Computed properties of Ni2AlSb (P4mm)

The starting structure is that of NiSi (Pmmn), with Si replaced by equal parts of Al and Sb in one ordered arrangement.

We optimised the atoms and lattice with plane-wave PBE in VASP, keeping the symmetry. For comparison we relaxed it with the machine-learned potential MACE-MPA-0.

Computing times, on virtual CPUs of a shared server
Method | k-points | One run
PBE (VASP) | 11×11×7 | 96 s on 1 CPU
MS2 (VASP) | 11×11×7 | 3.6 min on 4 CPUs
MACE-MPA-0 | n/a | under 1 s on 1 CPU
One run is the wall time to compute the 4-atom cell from scratch, at fixed geometry with those k-points, plus any analysis of its bands, orbitals and charges, which differs between methods.

The density of states is a broadened average over interpolated bands, and can be 20% or more from the value at the Fermi level itself. The properties listed below are for a state with no moment on Ni. The Fermi velocity is from interpolated bands, which at times puts it 10 to 20% too low.

{"space_group": "P4mm (No. 99)", "abc_angstrom": [3.425, 3.425, 5.117], "angles": [90, 90, 90], "sites": [["Al", "1a", 0, 0, 0.1786], ["Ni", "1a", 0, 0, 0.6473], ["Ni", "1b", 0.5, 0.5, 0.3392], ["Sb", "1b", 0.5, 0.5, 0.8348]]}

Property | PBE | MACE-MPA-0
Formation energy (eV/atom) | −0.210 | −0.178
Volume per atom (Å³) | 15.01 | 14.99
Bulk modulus (GPa) | n/a | 95
Density of states at E_F (states/eV per atom) | 0.42 | n/a
Highest phonon at Γ (cm⁻¹) | 311 | 281
Mean Fermi velocity (10⁵ m/s) | 5.0 | n/a

It has no band gap in PBE.

At 0 K, PBE finds no imaginary vibration at the zone centre, though MACE-MPA-0 finds it unstable, with imaginary vibration in a supercell of 32 atoms (down to 54i cm⁻¹).